Relaxed structures: InGa4AsSb4

Films of InGa4AsSb4 with (100) faces were cut to different thicknesses. Each has the bulk's composition, and bare surfaces. Indices refer to the conventional cell of the ordered crystal (Imm2). The in-plane lattice was held at the bulk's, and all atoms relaxed.

InGa4AsSb4 (Imm2), relaxed in PBEsol:
{"group": "Imm2", "cell": {"a": 4.335, "b": 21.529, "c": 6.092}, "sites": [["As", "2b", 0, 0.5, 0.2237], ["Ga", "4d", 0, 0.2031, 0.007], ["Ga", "4d", 0, 0.4038, 0.0048], ["In", "2a", 0, 0, 0.9729], ["Sb", "4d", 0, 0.1028, 0.2569], ["Sb", "4d", 0, 0.3032, 0.2581]]}

InGa4AsSb4 (Imm2), relaxed in r2SCAN:
{"group": "Imm2", "cell": {"a": 4.345, "b": 21.594, "c": 6.121}, "sites": [["As", "2b", 0, 0.5, 0.7773], ["Ga", "4d", 0, 0.2029, 0.9928], ["Ga", "4d", 0, 0.4037, 0.995], ["In", "2a", 0, 0, 0.0275], ["Sb", "4d", 0, 0.1027, 0.743], ["Sb", "4d", 0, 0.303, 0.7419]]}

The (100) surface of InGa4AsSb4 (Imm2), 4.3 Å film, relaxed in HSE06:
20
Lattice="6.1266 0 0 0 21.6157 0 0 0 15.1674" pbc="T T F"
Sb 1.725 8.495 5.978
Sb 1.725 13.12 5.978
Sb 1.716 4.171 6.294
Sb 1.716 17.445 6.294
As 1.92 0 6.572
In 2.916 10.808 7.03
Ga 2.8 6.404 7.191
Ga 2.8 15.211 7.191
Ga 2.828 2.076 7.487
Ga 2.828 19.539 7.487
Ga 5.891 8.731 7.68
Ga 5.891 12.884 7.68
Ga 5.863 4.404 7.977
Ga 5.863 17.212 7.977
In 5.98 0 8.138
As 4.983 10.808 8.595
Sb 4.779 6.637 8.873
Sb 4.779 14.979 8.873
Sb 4.788 2.312 9.19
Sb 4.788 19.303 9.19

The (100) surface of InGa4AsSb4 (Imm2), 4.3 Å film, relaxed in PBEsol:
20
Lattice="6.0921 0 0 0 21.5289 0 0 0 15.1674" pbc="T T F"
Sb 1.722 8.459 5.997
Sb 1.722 13.069 5.997
Sb 1.711 4.154 6.287
Sb 1.711 17.375 6.287
As 1.921 0 6.539
In 2.895 10.764 7.071
Ga 2.776 6.371 7.212
Ga 2.776 15.158 7.212
Ga 2.805 2.064 7.483
Ga 2.805 19.465 7.483
Ga 5.851 8.7 7.684
Ga 5.851 12.828 7.684
Ga 5.822 4.394 7.955
Ga 5.822 17.135 7.955
In 5.941 0 8.096
As 4.967 10.764 8.629
Sb 4.758 6.61 8.881
Sb 4.758 14.919 8.881
Sb 4.769 2.305 9.171
Sb 4.769 19.224 9.171

The (100) surface of InGa4AsSb4 (Imm2), 4.3 Å film, relaxed in r2SCAN:
20
Lattice="6.1209 0 0 0 21.5954 0 0 0 15.1674" pbc="T T F"
Sb 1.724 8.483 5.986
Sb 1.724 13.113 5.986
Sb 1.713 4.164 6.301
Sb 1.713 17.432 6.301
As 1.932 0 6.573
In 2.913 10.798 7.043
Ga 2.793 6.393 7.193
Ga 2.793 15.202 7.193
Ga 2.824 2.072 7.488
Ga 2.824 19.523 7.488
Ga 5.885 8.726 7.679
Ga 5.885 12.87 7.679
Ga 5.854 4.405 7.974
Ga 5.854 17.191 7.974
In 5.973 0 8.125
As 4.992 10.798 8.594
Sb 4.773 6.634 8.866
Sb 4.773 14.962 8.866
Sb 4.785 2.315 9.182
Sb 4.785 19.281 9.182

The (100) surface of InGa4AsSb4 (Imm2), 6.5 Å film, relaxed in HSE06:
30
Lattice="6.1266 0 0 0 21.6157 0 0 0 17.3347" pbc="T T F"
Sb 1.457 4.206 6.241
Sb 1.43 8.545 6.241
Sb 1.43 13.07 6.241
Sb 1.457 17.41 6.241
As 1.695 0 6.275
Ga 2.831 2.048 6.921
Ga 2.778 6.382 6.925
In 2.969 10.808 6.892
Ga 2.778 15.233 6.925
Ga 2.831 19.568 6.921
In 0.462 0 8.667
Sb 4.814 2.206 8.667
Ga 0.268 4.366 8.667
Sb 4.778 6.517 8.667
Ga 0.238 8.716 8.667
As 4.95 10.808 8.667
Ga 0.238 12.899 8.667
Sb 4.778 15.099 8.667
Ga 0.268 17.249 8.667
Sb 4.814 19.41 8.667
Ga 2.831 2.048 10.414
Ga 2.778 6.382 10.41
In 2.969 10.808 10.443
Ga 2.778 15.233 10.41
Ga 2.831 19.568 10.414
As 1.695 0 11.06
Sb 1.457 4.206 11.094
Sb 1.43 8.545 11.093
Sb 1.43 13.07 11.093
Sb 1.457 17.41 11.094

The (100) surface of InGa4AsSb4 (Imm2), 6.5 Å film, relaxed in PBEsol:
30
Lattice="6.0921 0 0 0 21.5289 0 0 0 17.3347" pbc="T T F"
Sb 1.395 8.504 6.242
Sb 1.395 13.025 6.242
As 1.712 0 6.258
Sb 1.439 4.176 6.253
Sb 1.439 17.353 6.253
Ga 2.741 6.353 6.945
In 2.928 10.764 6.912
Ga 2.741 15.175 6.945
Ga 2.825 2.036 6.952
Ga 2.825 19.492 6.952
In 0.533 0 8.667
Sb 4.824 2.195 8.667
Ga 0.288 4.372 8.667
Sb 4.745 6.498 8.667
Ga 0.245 8.684 8.667
As 4.922 10.764 8.667
Ga 0.245 12.845 8.667
Sb 4.745 15.031 8.667
Ga 0.288 17.157 8.667
Sb 4.824 19.333 8.667
Ga 2.825 2.036 10.383
Ga 2.741 6.353 10.389
In 2.928 10.764 10.423
Ga 2.741 15.175 10.389
Ga 2.825 19.492 10.383
As 1.712 0 11.077
Sb 1.439 4.176 11.082
Sb 1.395 8.504 11.092
Sb 1.395 13.025 11.092
Sb 1.439 17.353 11.082

The (100) surface of InGa4AsSb4 (Imm2), 6.5 Å film, relaxed in r2SCAN:
30
Lattice="6.1209 0 0 0 21.5954 0 0 0 17.3347" pbc="T T F"
Sb 1.455 4.199 6.244
Sb 1.425 8.531 6.242
Sb 1.425 13.065 6.242
Sb 1.455 17.397 6.244
As 1.706 0 6.274
Ga 2.828 2.045 6.922
Ga 2.772 6.373 6.926
In 2.969 10.798 6.892
Ga 2.772 15.222 6.926
Ga 2.828 19.551 6.922
In 0.472 0 8.667
Sb 4.809 2.205 8.667
Ga 0.265 4.366 8.667
Sb 4.768 6.514 8.667
Ga 0.24 8.709 8.667
As 4.954 10.798 8.667
Ga 0.24 12.886 8.667
Sb 4.768 15.082 8.667
Ga 0.265 17.229 8.667
Sb 4.809 19.39 8.667
Ga 2.828 2.045 10.413
Ga 2.772 6.373 10.408
In 2.969 10.798 10.443
Ga 2.772 15.222 10.408
Ga 2.828 19.551 10.413
As 1.706 0 11.06
Sb 1.455 4.199 11.091
Sb 1.425 8.531 11.093
Sb 1.425 13.065 11.093
Sb 1.455 17.397 11.091

The (100) surface of InGa4AsSb4 (Imm2), 8.7 Å film, relaxed in HSE06:
40
Lattice="6.1266 0 0 0 21.6157 0 0 0 19.5021" pbc="T T F"
Sb 1.46 8.529 6.121
Sb 1.46 13.087 6.121
Sb 1.45 4.181 6.236
Sb 1.45 17.434 6.236
As 1.671 0 6.347
In 2.89 10.808 6.945
Ga 2.713 6.372 6.991
Ga 2.713 15.244 6.991
Ga 2.763 2.043 7.085
Ga 2.763 19.573 7.085
Ga 0.13 8.708 8.434
Ga 0.13 12.908 8.434
In 0.336 0 8.65
Ga 0.135 4.362 8.563
As 4.914 10.808 8.619
Ga 0.135 17.253 8.563
Sb 4.706 6.528 8.704
Sb 4.706 15.087 8.704
Sb 4.712 2.211 8.834
Sb 4.712 19.405 8.834
Sb 1.649 8.597 10.668
Sb 1.649 13.019 10.668
Sb 1.643 4.279 10.798
Sb 1.643 17.336 10.798
As 1.851 0 10.883
Ga 3.198 6.446 10.939
In 3.399 10.808 10.852
Ga 3.198 15.17 10.939
Ga 3.193 2.1 11.068
Ga 3.193 19.516 11.068
Ga 5.826 8.765 12.417
Ga 5.826 12.851 12.417
Ga 5.776 4.436 12.511
Ga 5.776 17.18 12.511
In 5.953 0 12.557
As 4.734 10.808 13.155
Sb 4.513 6.626 13.266
Sb 4.513 14.989 13.266
Sb 4.523 2.279 13.381
Sb 4.523 19.336 13.381

The (100) surface of InGa4AsSb4 (Imm2), 8.7 Å film, relaxed in PBEsol:
40
Lattice="6.0921 0 0 0 21.5289 0 0 0 19.5021" pbc="T T F"
Sb 1.447 8.489 6.135
Sb 1.447 13.04 6.135
Sb 1.435 4.162 6.244
Sb 1.435 17.367 6.244
As 1.662 0 6.332
Ga 2.686 6.342 7.021
In 2.858 10.764 6.989
Ga 2.686 15.187 7.021
Ga 2.737 2.031 7.104
Ga 2.737 19.498 7.104
Ga 0.14 8.676 8.446
Ga 0.14 12.853 8.446
In 0.351 0 8.643
Ga 0.14 4.356 8.566
As 4.899 10.764 8.635
Ga 0.14 17.173 8.566
Sb 4.683 6.511 8.716
Sb 4.683 15.018 8.716
Sb 4.693 2.206 8.834
Sb 4.693 19.323 8.834
Sb 1.647 8.558 10.668
Sb 1.647 12.97 10.668
Sb 1.637 4.254 10.786
Sb 1.637 17.275 10.786
As 1.853 0 10.867
Ga 3.186 6.409 10.936
In 3.397 10.764 10.859
Ga 3.186 15.12 10.936
Ga 3.187 2.088 11.056
Ga 3.187 19.441 11.056
Ga 5.783 8.734 12.398
Ga 5.783 12.795 12.398
In 5.904 0 12.513
Ga 5.732 4.422 12.481
Ga 5.732 17.107 12.481
As 4.708 10.764 13.17
Sb 4.481 6.602 13.258
Sb 4.481 14.927 13.258
Sb 4.493 2.276 13.367
Sb 4.493 19.253 13.367

The (100) surface of InGa4AsSb4 (Imm2), 8.7 Å film, relaxed in r2SCAN:
40
Lattice="6.1209 0 0 0 21.5954 0 0 0 19.5021" pbc="T T F"
Sb 1.454 8.514 6.129
Sb 1.454 13.081 6.129
Sb 1.445 4.175 6.241
Sb 1.445 17.42 6.241
As 1.678 0 6.345
In 2.89 10.798 6.947
Ga 2.707 6.361 6.99
Ga 2.707 15.234 6.99
Ga 2.759 2.039 7.08
Ga 2.759 19.556 7.08
Ga 0.133 8.701 8.445
Ga 0.133 12.894 8.445
In 0.343 0 8.65
Ga 0.135 4.363 8.571
As 4.919 10.798 8.619
Ga 0.135 17.233 8.571
Sb 4.7 6.525 8.697
Sb 4.7 15.071 8.697
Sb 4.707 2.212 8.824
Sb 4.707 19.383 8.824
Sb 1.646 8.585 10.678
Sb 1.646 13.01 10.678
Sb 1.639 4.273 10.805
Sb 1.639 17.322 10.805
As 1.858 0 10.883
Ga 3.195 6.435 10.931
In 3.403 10.798 10.852
Ga 3.195 15.161 10.931
Ga 3.193 2.096 11.057
Ga 3.193 19.499 11.057
Ga 5.819 8.759 12.422
Ga 5.819 12.837 12.422
Ga 5.767 4.436 12.512
Ga 5.767 17.159 12.512
In 5.95 0 12.556
As 4.739 10.798 13.158
Sb 4.505 6.623 13.261
Sb 4.505 14.973 13.261
Sb 4.515 2.284 13.373
Sb 4.515 19.312 13.373
